Relaxed structures: Hf3ZrO8

In Hf3ZrO8, one Hf atom in 6 (site 1 of 2) was replaced by Si, Nb or Ta. All runs used one cell of 24 atoms, in which the atoms and the lattice relaxed.

Hf3ZrO8 (Amm2), relaxed in r2SCAN (VASP):
{"group": "Amm2", "cell": {"a": 3.572, "b": 7.141, "c": 10.373}, "sites": [["Hf", "2a", 0, 0, 0.5007], ["Hf", "4e", 0.5, 0.2495, 0.25], ["O", "2b", 0.5, 0, 0.1005], ["O", "2b", 0.5, 0, 0.3482], ["O", "2b", 0.5, 0, 0.5978], ["O", "2b", 0.5, 0, 0.8477], ["O", "4d", 0, 0.2474, 0.6521], ["O", "4d", 0, 0.2481, 0.4008], ["Zr", "2a", 0, 0, 0.9994]]}

Si substituting for Hf (site 1 of 2) in Hf3ZrO8 (Amm2), 1 in 6, relaxed in r2SCAN (VASP):
24
Lattice="0.0223 0 7.1523 0 7.1476 0 -5.033 -3.5738 3.5601" pbc="T T T"
O -1.06 -0.3 1.801
Hf -2.514 1.787 1.805
O -1.06 3.874 1.801
O -4.003 -1.787 3.211
O -1.361 1.787 3.381
O -3.942 1.787 3.845
O -1.523 5.361 3.996
Si -2.505 -1.787 5.366
O -3.483 -0.408 5.372
O -1.005 0.354 5.356
Hf -2.461 1.787 5.363
O -1.005 3.219 5.356
O -3.483 3.982 5.372
O -3.985 1.787 6.815
O -1.531 5.361 6.753
Zr 0.016 0.03 7.12
Zr 0.016 3.544 7.12
Hf -5.016 -3.545 7.164
Hf -5.016 -0.029 7.164
O -1.391 1.787 7.337
O -4.007 -1.787 7.496
Hf -2.541 -1.787 8.914
O -3.624 0.192 8.896
O -3.624 3.381 8.896

Si substituting for Hf (site 1 of 2) in Hf3ZrO8 (Amm2), 1 in 6, relaxed in PBEsol (VASP):
24
Lattice="0.0205 0 7.1256 0 7.1226 0 -5.0208 -3.5613 3.548" pbc="T T T"
O -1.058 -0.291 1.792
Hf -2.509 1.781 1.797
O -1.058 3.852 1.792
O -3.992 -1.781 3.214
O -1.358 1.781 3.377
O -3.935 1.781 3.826
O -1.516 5.342 3.961
Si -2.5 -1.781 5.345
O -1.008 0.34 5.337
Hf -2.457 1.781 5.343
O -1.008 3.222 5.337
O -3.482 -0.39 5.352
O -3.482 3.952 5.352
O -1.519 5.342 6.741
O -3.972 1.781 6.802
Hf -5.004 -3.533 7.136
Hf -5.004 -0.028 7.136
Zr 0.014 0.028 7.095
Zr 0.014 3.533 7.095
O -1.387 1.781 7.3
O -3.991 -1.781 7.456
Hf -2.534 -1.781 8.886
O -3.617 0.182 8.868
O -3.617 3.379 8.868

Nb substituting for Hf (site 1 of 2) in Hf3ZrO8 (Amm2), 1 in 6, spin-polarized, relaxed in r2SCAN (VASP):
24
Lattice="-0.001 0 7.1451 0 7.1475 0 -5.1595 -3.5737 3.5733" pbc="T T T"
O -1.034 -0.087 1.802
Hf -2.579 1.787 1.794
O -1.034 3.66 1.802
O -4.109 -1.787 3.467
O -1.544 1.787 3.526
O -1.568 5.361 3.628
O -4.11 1.787 3.656
O -1.039 0.101 5.347
O -1.039 3.473 5.347
O -3.591 -0.055 5.376
Hf -2.566 1.787 5.359
O -3.591 3.629 5.376
Nb -2.577 5.361 5.355
Zr -0.007 0.004 7.143
O -4.142 1.787 7.05
Zr -0.007 3.57 7.143
O -1.573 5.361 7.094
Hf -5.152 -3.568 7.153
O -4.135 -1.787 7.248
Hf -5.152 -0.005 7.153
O -1.554 1.787 7.194
Hf -2.599 -1.787 8.933
O -3.612 0.049 8.909
O -3.612 3.524 8.909

Nb substituting for Hf (site 1 of 2) in Hf3ZrO8 (Amm2), 1 in 6, spin-polarized, relaxed in PBEsol (VASP):
24
Lattice="-0.0014 0 7.1261 0 7.1231 0 -5.1115 -3.5616 3.5641" pbc="T T T"
O -1.054 -0.106 1.794
Hf -2.556 1.781 1.788
O -1.054 3.668 1.794
O -4.039 -1.781 3.456
O -1.494 1.781 3.505
O -1.52 5.342 3.632
O -4.045 1.781 3.665
Nb -2.556 -1.781 5.342
O -1.062 0.107 5.335
Hf -2.547 1.781 5.346
O -1.062 3.455 5.335
O -3.589 -0.067 5.361
O -3.589 3.629 5.361
O -4.07 1.781 7.015
Hf -5.106 -3.557 7.134
Hf -5.106 -0.005 7.134
Zr -0.007 0.005 7.124
Zr -0.007 3.557 7.124
O -1.528 5.342 7.061
O -4.063 -1.781 7.232
O -1.505 1.781 7.186
Hf -2.566 -1.781 8.909
O -3.614 0.059 8.888
O -3.614 3.503 8.888

Ta substituting for Hf (site 1 of 2) in Hf3ZrO8 (Amm2), 1 in 6, spin-polarized, relaxed in r2SCAN (VASP):
24
Lattice="-0.0057 0 7.149 0 7.1526 0 -5.1637 -3.5763 3.5786" pbc="T T T"
O -1.029 -0.087 1.801
Hf -2.583 1.788 1.79
O -1.029 3.663 1.801
O -4.113 -1.788 3.479
O -1.552 1.788 3.527
O -1.582 5.364 3.627
O -4.121 1.788 3.662
O -1.04 0.101 5.349
O -1.04 3.476 5.349
Ta -2.59 -1.788 5.359
O -3.584 -0.048 5.386
Hf -2.569 1.788 5.358
O -3.584 3.624 5.386
Zr -0.012 0.005 7.146
O -4.153 1.788 7.069
Zr -0.012 3.572 7.146
O -1.589 5.364 7.1
Hf -5.159 -3.572 7.16
Hf -5.159 -0.004 7.16
O -1.562 1.788 7.196
O -4.144 -1.788 7.25
Hf -2.602 -1.788 8.939
O -3.615 0.046 8.92
O -3.615 3.53 8.92

Ta substituting for Hf (site 1 of 2) in Hf3ZrO8 (Amm2), 1 in 6, spin-polarized, relaxed in PBEsol (VASP):
24
Lattice="-0.0099 0 7.128 0 7.1326 0 -5.1105 -3.5663 3.5711" pbc="T T T"
O -1.053 -0.117 1.796
O -1.053 3.683 1.796
O -4.027 -1.783 3.457
O -1.494 1.783 3.502
O -1.528 5.349 3.64
O -4.047 1.783 3.682
Ta -2.567 -1.783 5.346
O -1.073 0.11 5.336
Hf -2.551 1.783 5.343
O -1.073 3.457 5.336
O -3.585 -0.067 5.373
O -3.585 3.633 5.373
O -4.077 1.783 7.019
Hf -5.11 -3.562 7.144
Hf -5.11 -0.004 7.144
Zr -0.015 0.007 7.127
Zr -0.015 3.56 7.127
O -1.543 5.349 7.061
O -4.063 -1.783 7.239
O -1.509 1.783 7.191
Hf -2.572 -1.783 8.912
O -3.623 0.061 8.895
Hf -2.567 1.783 8.913
O -3.623 3.505 8.895
